Crystal record: K2Ca2IBr5 (Amm2)

K2Ca2IBr5 was modelled from KCaBr3 (Cmcm) by replacing 16.7% of the Br by I in an ordered pattern.

Method
Structure relaxed by HSE06 in our DFT code. Relaxed separately: r2SCAN (our DFT code) and the machine-learned potential PET-OMat-S+D3(BJ).

Computing times, on virtual CPUs of a shared AMD EPYC server
Method | k-points | One run
HSE06 (our DFT code) | 6×6×3 | 53 s on 6 CPUs
r2SCAN (our DFT code) | 6×6×3 | 86 s on 1 CPU
mBEEF (VASP) | 6×6×3 | not given
SCAN (VASP) | 6×6×3 | not given
DSH (our DFT code) | 4×4×2 | 1.8 min on 2 CPUs
PET-OMat-S+D3(BJ) | n/a | under 1 s on 1 CPU
One run is the wall time to compute the 10-atom cell from scratch, at fixed geometry with those k-points, plus any analysis of its bands, orbitals and charges, which differs between methods. One run of DSH (our DFT code) leaves out the run for its permittivity.

Spin-orbit coupling is left out of the properties listed below, though the crystal holds I. The formation energy's elemental references include the Br2 molecule and the I2 molecule.

Properties
Property | HSE06 | r2SCAN | PET-OMat-S+D3(BJ)
Band gap (eV) | 4.65 | 4.26 | n/a
Formation energy (eV/atom) | −2.090 | −2.247 | −2.170
Volume per atom (Å³) | 34.68 | 33.81 | 32.87
Bulk modulus (GPa) | n/a | n/a | 20
Harmonic-mean electron mass (m_e) | n/a | 0.826 | n/a
Shear modulus (GPa) | n/a | n/a | 7

In HSE06 the gap is direct. The hybrid DSH in our DFT code disagrees on the band gap, giving 6.22 eV.

Stability
At 0 K, HSE06 finds no imaginary vibration at the zone centre. Its HSE06 energy of mixing from KCaBr3 and KCaI3 in the Cmcm structure is +8 meV/atom.

Structure
{"space_group": "Amm2 (No. 38)", "abc_angstrom": [11.238, 4.298, 14.359], "angles": [90, 90, 90], "sites": [["K", "2b", 0.5, 0, 0.2343], ["K", "2a", 0, 0, 0.7501], ["Ca", "4c", 0.2382, 0, 0.0016], ["I", "2b", 0.5, 0, 0.927], ["Br", "2a", 0, 0, 0.0773], ["Br", "4c", 0.1839, 0, 0.371], ["Br", "4c", 0.2984, 0, 0.633]]}